Tetragonal Nb2W2CN from first principles

This crystal was modelled from Nb2Cr2CN (P4mm; itself made from NbCrN by substitution) by replacing Cr by W.

The geometry is from PBEsol (VASP, 520 eV cutoff) under symmetry constraints. Values from the machine-learned potential PET-OMat-S follow a separate relaxation.

Computing times, on virtual CPUs of a shared server
Method | k-points | One run
PBEsol (VASP) | 13×13×6 | 3.4 min on 1 CPU
r2SCAN+rVV10 (VASP) | 13×13×6 | 2.4 min on 12 CPUs
PET-OMat-S | n/a | under 1 s on 1 CPU
One run is the wall time to compute the 6-atom cell from scratch, at fixed geometry with those k-points, plus any analysis of its bands, orbitals and charges, which differs between methods.

The formation energy's elemental references include diamond-cubic C. The plasma energy is the unscreened one, from the bands' slopes on the Fermi surface, which was sampled on a fine grid of its own, and not on the k-mesh. It is not the plasmon's energy, which is shifted by transitions between bands. Among metals that have been measured, Drude fits to optical data mostly come within 10% of such values for simple and noble metals. They are up to about 40% lower for transition metals and their compounds, and lower still for strongly correlated ones. The mean over directions is a root mean square. Spin-orbit coupling can matter with W: in tests on metals with 5d elements, it lowered the plasma energy by 5% typically and 17% at most. The product ρλ of resistivity and mean free path follows from the Fermi surface alone, which was sampled on a fine grid of its own, and not on the k-mesh. It assumes one mean free path λ for all electrons, and gives neither ρ nor λ by itself. The smaller it is, the less resistivity a thin film's or wire's surfaces add. As a guide to real films it is rough: among metals that have been measured, fits to resistivity against thickness match it for some, and are larger for most, at times tenfold. The mean over directions is a harmonic one, and can be far from the value in any one direction: here the values in the basal plane and along c differ by a factor of up to 2.0. Spin-orbit coupling can matter with W: in tests on W and Pt, it raised ρλ by 10 to 25%.

The crystal is tetragonal (P4mm). Its primitive cell in POSCAR format:
Nb2W2CN
1.0
3.1174 0 0
0 3.1174 0
0 0 7.7302
C N W Nb
1 1 2 2
Direct
0.5 0.5 0.8702
0 0 0.1315
0 0 0.4051
0.5 0.5 0.593
0.5 0.5 0.157
0 0 0.8432

Formation energy (eV/atom): PBEsol gives −0.625, PET-OMat-S gives −0.477
Volume per atom (Å³): PBEsol gives 12.52, PET-OMat-S gives 13.01
Drude plasma energy (mean over directions), in eV: PBEsol gives 4.97
Resistivity times mean free path, ρλ (mean over directions), in 10⁻¹⁶ Ω m²: PBEsol gives 12.5

It has no band gap in PBEsol, and the states at the Fermi level are mainly W d and Nb d.

At 0 K, PET-OMat-S finds no imaginary vibration in a supercell of 24 atoms.